Relaxed structures: Sr2TaSnO6

In Sr2TaSnO6 at 5 GPa, every Sn atom was replaced by Hf or Pb. Each began in the structure of Sr2TaSnO6, and the atoms and the lattice relaxed at 5 GPa within its symmetry.

Sr2TaSnO6 (P4/mmm), at 5 GPa, relaxed in LDA (SIESTA):
{"group": "P4/mmm", "cell": {"a": 5.701, "c": 3.996}, "sites": [["O", "1b", 0, 0, 0.5], ["O", "1d", 0.5, 0.5, 0.5], ["O", "4j", 0.2429, 0.2429, 0], ["Sn", "1c", 0.5, 0.5, 0], ["Sr", "2e", 0, 0.5, 0.5], ["Ta", "1a", 0, 0, 0]]}

Sr2TaHfO6 (P4/mmm), at 5 GPa, relaxed in r2SCAN (VASP):
{"group": "P4/mmm", "cell": {"a": 5.71, "c": 4.036}, "sites": [["Hf", "1c", 0.5, 0.5, 0], ["O", "1b", 0, 0, 0.5], ["O", "1d", 0.5, 0.5, 0.5], ["O", "4j", 0.2469, 0.2469, 0], ["Sr", "2e", 0, 0.5, 0.5], ["Ta", "1a", 0, 0, 0]]}

Sr2TaHfO6 (P4/mmm), at 5 GPa, relaxed in PBEsol (VASP):
{"group": "P4/mmm", "cell": {"a": 5.692, "c": 4.024}, "sites": [["Hf", "1c", 0.5, 0.5, 0], ["O", "1b", 0, 0, 0.5], ["O", "1d", 0.5, 0.5, 0.5], ["O", "4j", 0.2468, 0.2468, 0], ["Sr", "2e", 0, 0.5, 0.5], ["Ta", "1a", 0, 0, 0]]}

Sr2TaHfO6 (P4/mmm), at 5 GPa, relaxed in LDA (SIESTA):
{"group": "P4/mmm", "cell": {"a": 5.642, "c": 3.989}, "sites": [["Hf", "1c", 0.5, 0.5, 0], ["O", "1b", 0, 0, 0.5], ["O", "1d", 0.5, 0.5, 0.5], ["O", "4j", 0.2463, 0.2463, 0], ["Sr", "2e", 0, 0.5, 0.5], ["Ta", "1a", 0, 0, 0]]}

Sr2TaPbO6 (P4/mmm), at 5 GPa, relaxed in r2SCAN (VASP):
{"group": "P4/mmm", "cell": {"a": 5.961, "c": 4.115}, "sites": [["O", "1b", 0, 0, 0.5], ["O", "1d", 0.5, 0.5, 0.5], ["O", "4j", 0.2302, 0.2302, 0], ["Pb", "1c", 0.5, 0.5, 0], ["Sr", "2e", 0, 0.5, 0.5], ["Ta", "1a", 0, 0, 0]]}

Sr2TaPbO6 (P4/mmm), at 5 GPa, relaxed in PBEsol (VASP):
{"group": "P4/mmm", "cell": {"a": 5.939, "c": 4.104}, "sites": [["O", "1b", 0, 0, 0.5], ["O", "1d", 0.5, 0.5, 0.5], ["O", "4j", 0.2308, 0.2308, 0], ["Pb", "1c", 0.5, 0.5, 0], ["Sr", "2e", 0, 0.5, 0.5], ["Ta", "1a", 0, 0, 0]]}

Sr2TaPbO6 (P4/mmm), at 5 GPa, relaxed in LDA (SIESTA):
{"group": "P4/mmm", "cell": {"a": 5.89, "c": 4.085}, "sites": [["O", "1b", 0, 0, 0.5], ["O", "1d", 0.5, 0.5, 0.5], ["O", "4j", 0.2303, 0.2303, 0], ["Pb", "1c", 0.5, 0.5, 0], ["Sr", "2e", 0, 0.5, 0.5], ["Ta", "1a", 0, 0, 0]]}
